Relaxed structures: ScAu4Zn3

One point defect at a time was put into ScAu4Zn3: Sc-on-Zn antisite (site 1 of 3); Au vacancy; Sc-on-Au antisite. The perfect cell has 32 atoms. Its lattice was held, and the atoms relaxed.

ScAu4Zn3 (P4/mmm), relaxed in PBEsol:
{"group": "P4/mmm", "cell": {"a": 4.481, "c": 6.458}, "sites": [["Au", "4i", 0, 0.5, 0.2621], ["Sc", "1a", 0, 0, 0], ["Zn", "1b", 0, 0, 0.5], ["Zn", "1c", 0.5, 0.5, 0], ["Zn", "1d", 0.5, 0.5, 0.5]]}

A neutral Sc-on-Zn antisite (site 1 of 3) in ScAu4Zn3 (P4/mmm), 32-atom cell, relaxed in r2SCAN:
{"group": "I4/mmm", "cell": {"a": 9.021, "c": 13.04}, "sites": [["Au", "16n", 0, 0.2506, 0.3812], ["Au", "16n", 0, 0.253, 0.1212], ["Sc", "2a", 0, 0, 0], ["Sc", "4d", 0, 0.5, 0.25], ["Sc", "4e", 0, 0, 0.2528], ["Zn", "2b", 0, 0, 0.5], ["Zn", "4c", 0, 0.5, 0], ["Zn", "8f", 0.25, 0.25, 0.25], ["Zn", "8h", 0.2495, 0.2495, 0]]}

A neutral Sc-on-Zn antisite (site 1 of 3) in ScAu4Zn3 (P4/mmm), 32-atom cell, relaxed in PBEsol:
{"group": "I4/mmm", "cell": {"a": 8.963, "c": 12.916}, "sites": [["Au", "16n", 0, 0.2505, 0.3813], ["Au", "16n", 0, 0.2531, 0.1215], ["Sc", "2a", 0, 0, 0], ["Sc", "4d", 0, 0.5, 0.25], ["Sc", "4e", 0, 0, 0.2529], ["Zn", "2b", 0, 0, 0.5], ["Zn", "4c", 0, 0.5, 0], ["Zn", "8f", 0.25, 0.25, 0.25], ["Zn", "8h", 0.249, 0.249, 0]]}

A neutral Au vacancy in ScAu4Zn3 (P4/mmm), 32-atom cell, relaxed in r2SCAN:
{"group": "Imm2", "cell": {"a": 9.021, "b": 9.021, "c": 13.04}, "sites": [["Au", "2a", 0, 0, 0.133], ["Au", "2a", 0, 0, 0.6122], ["Au", "2a", 0, 0, 0.8888], ["Au", "2b", 0, 0.5, 0.1232], ["Au", "2b", 0, 0.5, 0.3831], ["Au", "2b", 0, 0.5, 0.616], ["Au", "2b", 0, 0.5, 0.8893], ["Au", "8e", 0.2306, 0.2508, 0.6163], ["Au", "8e", 0.2457, 0.2525, 0.8802], ["Sc", "4c", 0.2471, 0, 0.7501], ["Sc", "4c", 0.2479, 0, 0.2531], ["Zn", "4c", 0.2446, 0, 0.4973], ["Zn", "4c", 0.2482, 0, 0.0015], ["Zn", "4d", 0, 0.2265, 0.478], ["Zn", "4d", 0, 0.2464, 0.0111], ["Zn", "4d", 0, 0.2504, 0.7539], ["Zn", "4d", 0, 0.2517, 0.2487]]}

A neutral Au vacancy in ScAu4Zn3 (P4/mmm), 32-atom cell, relaxed in PBEsol:
{"group": "Imm2", "cell": {"a": 8.963, "b": 8.963, "c": 12.916}, "sites": [["Au", "2a", 0, 0, 0.1294], ["Au", "2a", 0, 0, 0.6155], ["Au", "2a", 0, 0, 0.8864], ["Au", "2b", 0, 0.5, 0.1208], ["Au", "2b", 0, 0.5, 0.3839], ["Au", "2b", 0, 0.5, 0.6183], ["Au", "2b", 0, 0.5, 0.8868], ["Au", "8e", 0.2341, 0.2506, 0.617], ["Au", "8e", 0.2461, 0.2513, 0.8805], ["Sc", "4c", 0.2452, 0, 0.2537], ["Sc", "4c", 0.2492, 0, 0.75], ["Zn", "4c", 0.2432, 0, 0.4969], ["Zn", "4c", 0.2488, 0, 0.0017], ["Zn", "4d", 0, 0.2292, 0.4819], ["Zn", "4d", 0, 0.2473, 0.0085], ["Zn", "4d", 0, 0.2509, 0.7531], ["Zn", "4d", 0, 0.252, 0.2482]]}

A neutral Sc-on-Au antisite in ScAu4Zn3 (P4/mmm), 32-atom cell, relaxed in r2SCAN:
32
Lattice="0 9.0207 0 -9.0207 0 0 4.5104 4.5104 6.5199" pbc="T T T"
Sc -4.51 0.024 0.015
Sc -4.51 4.486 0.015
Zn -6.744 6.766 0.033
Zn -2.277 6.766 0.033
Au -4.51 6.766 1.591
Au -6.861 4.288 1.707
Au -2.16 4.288 1.707
Au 0 6.766 1.71
Au -6.861 9.243 1.707
Au -2.16 9.243 1.707
Au -4.51 2.255 1.774
Sc 0 2.255 1.788
Zn -4.51 4.622 3.208
Zn -6.68 6.766 3.157
Zn -2.341 6.766 3.157
Zn -4.51 8.909 3.208
Zn 0 4.605 3.296
Zn 0 8.926 3.296
Zn -2.33 11.276 3.46
Zn 2.33 11.276 3.46
Au 0 11.276 4.748
Au -2.257 4.571 4.783
Au 2.257 4.571 4.783
Au 0 6.766 4.796
Au -2.257 8.961 4.783
Au 2.257 8.961 4.783
Au -4.51 11.276 4.79
Au -4.51 6.766 5.038
Zn -2.189 6.766 6.427
Zn 2.189 6.766 6.427
Sc -4.51 9.139 6.466
Sc -4.51 13.413 6.466

A neutral Sc-on-Au antisite in ScAu4Zn3 (P4/mmm), 32-atom cell, relaxed in PBEsol:
32
Lattice="0 8.9628 0 -8.9628 0 0 4.4814 4.4814 6.458" pbc="T T T"
Sc -4.481 4.504 0.019
Zn -6.686 6.722 0.046
Zn -2.277 6.722 0.046
Sc -4.481 8.94 0.019
Au 0 6.722 1.623
Au -4.481 2.241 1.682
Au -6.805 4.296 1.69
Au -2.158 4.296 1.69
Au -4.481 6.722 1.681
Au -6.805 9.148 1.69
Au -2.158 9.148 1.69
Sc 0 2.241 1.799
Zn -4.481 4.512 3.193
Zn -6.705 6.722 3.15
Zn -2.258 6.722 3.15
Zn -4.481 8.932 3.193
Zn 0 4.604 3.251
Zn 0 8.84 3.251
Zn -6.604 11.203 3.394
Zn -2.359 11.203 3.394
Au -2.227 4.512 4.746
Au 2.227 4.512 4.746
Au -2.227 8.932 4.746
Au 2.227 8.932 4.746
Au 0 11.203 4.681
Au 0 6.722 4.804
Au -4.481 11.203 4.823
Au -4.481 6.722 4.864
Zn -2.208 6.722 6.369
Zn 2.208 6.722 6.369
Sc -4.481 9.011 6.395
Sc -4.481 13.396 6.395
